Relaxed structures: La2ScAlO6

Films of La2ScAlO6 with (11-20) faces were cut to different thicknesses. Each has the bulk's composition, and bare surfaces. The in-plane lattice was held at the bulk's, and all atoms relaxed.

The (11-20) surface of La2ScAlO6 (R-3), 5.6 Å film, relaxed in PBEsol (Quantum ESPRESSO):
20
Lattice="5.4891 0.0009 0 -0.1366 7.8092 0 0 0 18.3083" pbc="T T F"
O 4.677 0.032 6.776
O 1.012 3.941 6.89
La -0.084 5.805 7.739
Sc 2.991 0.006 7.797
La 0.06 1.977 7.76
O 2.625 2.041 7.867
O 2.77 5.764 7.854
Al 2.486 3.921 7.984
O 4.25 3.839 8.712
O 0.988 7.735 8.745
O 3.916 0.067 9.596
O 1.552 3.979 9.564
Al 0.054 7.794 10.324
O 0.052 1.864 10.441
La 2.617 1.928 10.549
Sc 5.174 3.9 10.512
O 5.259 5.951 10.454
La 2.624 5.909 10.57
O 1.528 7.774 11.418
O 3.489 3.873 11.532

The (11-20) surface of La2ScAlO6 (R-3), 8.3 Å film, relaxed in PBEsol (Quantum ESPRESSO):
30
Lattice="5.4891 0.0009 0 -0.1366 7.8092 0 0 0 21.0864" pbc="T T F"
O 4.617 7.792 6.806
O 1.039 3.916 6.899
Sc 2.997 0.018 7.74
O 2.804 2.052 7.738
La 0.067 1.998 7.772
La 0.012 5.85 7.804
Al 2.563 3.903 7.933
O 2.653 5.787 7.871
O 4.315 3.923 8.711
O 1.171 0.099 8.937
O 3.921 0.007 9.499
O 1.677 3.825 9.524
Al 0 0 10.543
La 2.714 1.878 10.546
Sc -0.068 3.905 10.543
O -0.038 5.936 10.462
La 2.639 5.932 10.54
O 5.391 1.874 10.625
O 3.675 3.985 11.562
O 1.431 7.803 11.587
O 4.182 7.711 12.15
O 1.038 3.888 12.375
O 2.7 2.023 13.215
Al 2.79 3.907 13.154
La 5.341 1.96 13.282
O 2.548 5.759 13.348
La 5.286 5.812 13.315
Sc 2.355 7.792 13.347
O 4.313 3.894 14.187
O 0.736 0.018 14.281

The (11-20) surface of La2ScAlO6 (R-3), 11.1 Å film, relaxed in PBEsol (Quantum ESPRESSO):
40
Lattice="5.4891 0.0009 0 -0.1366 7.8092 0 0 0 23.8645" pbc="T T F"
O 4.598 7.791 6.804
O 1.009 3.933 6.899
O 2.864 2.087 7.667
Sc 2.985 0.053 7.752
La 0.022 2.03 7.751
La -0.002 5.881 7.81
Al 2.533 3.907 7.929
O 2.589 5.809 7.91
O 4.264 3.964 8.757
O 1.171 0.225 8.928
O 3.932 0.017 9.502
O 1.651 3.753 9.518
O 0.069 5.949 10.345
Al 0.049 0.009 10.529
La 2.643 5.907 10.512
La 2.73 1.908 10.564
Sc 5.384 3.927 10.554
O 5.321 1.885 10.708
O 1.498 7.806 11.58
O 3.714 4.132 11.736
O 4.315 7.583 12.128
O 1.041 3.909 12.284
O 2.844 2.021 13.157
La 5.435 1.998 13.3
Al 2.628 3.896 13.335
Sc 2.644 7.789 13.31
La 5.386 5.808 13.353
O 2.471 5.765 13.52
O 1.025 0.152 14.347
O 4.234 3.889 14.362
O 1.506 3.68 14.937
O 3.764 7.751 15.108
Al 0.007 7.807 15.935
O -0.05 5.905 15.954
La 2.655 1.875 16.113
Sc 5.18 3.853 16.113
La 2.541 5.833 16.055
O 5.301 1.818 16.198
O 1.531 7.781 16.965
O 3.43 3.924 17.061
